Relaxed structures: ZnSnAs2

In ZnSnAs2, one Sn atom in 8 was replaced by Ga or Bi. All runs used one cell of 32 atoms, in which the atoms and the lattice relaxed.

ZnSnAs2 (I-42d), relaxed in r2SCAN+rVV10:
{"group": "I-42d", "cell": {"a": 5.846, "c": 11.689}, "sites": [["As", "8d", 0.2264, 0.25, 0.125], ["Sn", "4b", 0, 0, 0.5], ["Zn", "4a", 0, 0, 0]]}

Ga substituting for Sn in ZnSnAs2 (I-42d), 1 in 8, relaxed in r2SCAN:
{"group": "I-4", "cell": {"a": 8.231, "c": 23.501}, "sites": [["As", "8g", 0.0116, 0.7609, 0.8136], ["As", "8g", 0.012, 0.2494, 0.5586], ["As", "8g", 0.0121, 0.2634, 0.0624], ["As", "8g", 0.0126, 0.7628, 0.3126], ["Ga", "2b", 0, 0, 0.5], ["Sn", "2a", 0, 0, 0], ["Sn", "2c", 0, 0.5, 0.25], ["Sn", "2d", 0, 0.5, 0.75], ["Sn", "8g", 0.2451, 0.7514, 0.6233], ["Zn", "4e", 0, 0, 0.2491], ["Zn", "4f", 0, 0.5, 0.5021], ["Zn", "8g", 0.2446, 0.25, 0.6233]]}

Ga substituting for Sn in ZnSnAs2 (I-42d), 1 in 8, relaxed in PBEsol:
{"group": "I-4", "cell": {"a": 8.2, "c": 23.416}, "sites": [["As", "8g", 0.0128, 0.7622, 0.8136], ["As", "8g", 0.013, 0.2501, 0.5584], ["As", "8g", 0.0134, 0.2648, 0.0624], ["As", "8g", 0.0139, 0.764, 0.3127], ["Ga", "2b", 0, 0, 0.5], ["Sn", "2a", 0, 0, 0], ["Sn", "2c", 0, 0.5, 0.25], ["Sn", "2d", 0, 0.5, 0.75], ["Sn", "8g", 0.2452, 0.7513, 0.6233], ["Zn", "4e", 0, 0, 0.2491], ["Zn", "4f", 0, 0.5, 0.5022], ["Zn", "8g", 0.2444, 0.2502, 0.6233]]}

Ga substituting for Sn in ZnSnAs2 (I-42d), 1 in 8, relaxed in r2SCAN+rVV10:
{"group": "I-4", "cell": {"a": 8.194, "c": 23.408}, "sites": [["As", "8g", 0.0119, 0.7612, 0.8137], ["As", "8g", 0.0124, 0.2495, 0.5585], ["As", "8g", 0.0124, 0.2638, 0.0625], ["As", "8g", 0.0129, 0.7632, 0.3126], ["Ga", "2b", 0, 0, 0.5], ["Sn", "2a", 0, 0, 0], ["Sn", "2c", 0, 0.5, 0.25], ["Sn", "2d", 0, 0.5, 0.75], ["Sn", "8g", 0.245, 0.7514, 0.6233], ["Zn", "4e", 0, 0, 0.249], ["Zn", "4f", 0, 0.5, 0.5021], ["Zn", "8g", 0.2445, 0.25, 0.6233]]}

Bi substituting for Sn in ZnSnAs2 (I-42d), 1 in 8, relaxed in r2SCAN:
{"group": "I-4", "cell": {"a": 8.329, "c": 23.631}, "sites": [["As", "8g", 0.0105, 0.7598, 0.3135], ["As", "8g", 0.0112, 0.2769, 0.5657], ["As", "8g", 0.0116, 0.2598, 0.0629], ["As", "8g", 0.0121, 0.7647, 0.8103], ["Bi", "2b", 0, 0, 0.5], ["Sn", "2a", 0, 0, 0], ["Sn", "2c", 0, 0.5, 0.25], ["Sn", "2d", 0, 0.5, 0.75], ["Sn", "8g", 0.2457, 0.2482, 0.874], ["Zn", "4e", 0, 0, 0.2527], ["Zn", "4f", 0, 0.5, 0.0018], ["Zn", "8g", 0.2472, 0.7517, 0.8738]]}

Bi substituting for Sn in ZnSnAs2 (I-42d), 1 in 8, relaxed in PBEsol:
{"group": "I-4", "cell": {"a": 8.298, "c": 23.536}, "sites": [["As", "8g", 0.0118, 0.7611, 0.3134], ["As", "8g", 0.0124, 0.2781, 0.5655], ["As", "8g", 0.0129, 0.2607, 0.063], ["As", "8g", 0.0133, 0.7657, 0.8104], ["Bi", "2b", 0, 0, 0.5], ["Sn", "2a", 0, 0, 0], ["Sn", "2c", 0, 0.5, 0.25], ["Sn", "2d", 0, 0.5, 0.75], ["Sn", "8g", 0.2459, 0.2483, 0.874], ["Zn", "4e", 0, 0, 0.2526], ["Zn", "4f", 0, 0.5, 0.0023], ["Zn", "8g", 0.2473, 0.7514, 0.8739]]}

Bi substituting for Sn in ZnSnAs2 (I-42d), 1 in 8, relaxed in r2SCAN+rVV10:
{"group": "I-4", "cell": {"a": 8.292, "c": 23.526}, "sites": [["As", "8g", 0.0108, 0.76, 0.3135], ["As", "8g", 0.0116, 0.2776, 0.5657], ["As", "8g", 0.012, 0.26, 0.0629], ["As", "8g", 0.0125, 0.7652, 0.8103], ["Bi", "2b", 0, 0, 0.5], ["Sn", "2a", 0, 0, 0], ["Sn", "2c", 0, 0.5, 0.25], ["Sn", "2d", 0, 0.5, 0.75], ["Sn", "8g", 0.2455, 0.2482, 0.874], ["Zn", "4e", 0, 0, 0.2528], ["Zn", "4f", 0, 0.5, 0.0021], ["Zn", "8g", 0.2471, 0.7517, 0.8738]]}
